FeCo2PdNi4 (P-4m2)

This crystal was built from FeCo2PtNi4 (P-4m2; itself made from Ni3Fe by substitution) by replacing Pt by Pd.

The geometry is from PBEsol (GPAW, 650 eV cutoff) under symmetry constraints. Single-point runs followed with r2SCAN+rVV10 (VASP). Values from the machine-learned potential MACE-MPA-0 follow a separate relaxation.

Computing times, on virtual CPUs of a shared server
Method | k-points | One run
PBEsol (GPAW) | 11×11×6 | 4.3 min on 8 CPUs
r2SCAN+rVV10 (VASP) | 11×11×6 | not given
MACE-MPA-0 | n/a | 2.1 s on 1 CPU
One run is the wall time to compute the 8-atom cell from scratch, at fixed geometry with those k-points, plus any analysis of its bands, orbitals and charges, which differs between methods.

Bulk FeCo2PdNi4 was computed with parallel spins. At its relaxed geometry under PBEsol, one antiparallel start ends about 95 meV per magnetic atom higher, and no other order was tried.

data_FeCo2PdNi4
_symmetry_space_group_name_H-M 'P-4m2'
_symmetry_Int_Tables_number 115
_cell_length_a 3.557
_cell_length_b 3.557
_cell_length_c 7.034
_cell_angle_alpha 90
_cell_angle_beta 90
_cell_angle_gamma 90
loop_
_atom_site_label
_atom_site_fract_x
_atom_site_fract_y
_atom_site_fract_z
Fe1 0 0 0.5
Co1 0 0.5 0.2592
Ni1 0.5 0 0.2596
Ni2 0.5 0.5 0
Ni3 0.5 0.5 0.5
Pd1 0 0 0

Formation energy (eV/atom): PBEsol gives 0.004, MACE-MPA-0 gives 0.004
Spin moment per atom (μB): PBEsol gives 1.11, r2SCAN+rVV10 gives 1.22
Volume per atom (Å³): PBEsol gives 11.13, MACE-MPA-0 gives 11.71
Bulk modulus (GPa): MACE-MPA-0 gives 195

It has no band gap in PBEsol, and the states at the Fermi level are mainly Ni d and Co d. Local-orbital PBE in the program CP2K has no result, as it didn't converge within the allowed steps.

At 0 K, MACE-MPA-0 finds no imaginary vibration in a supercell of 32 atoms.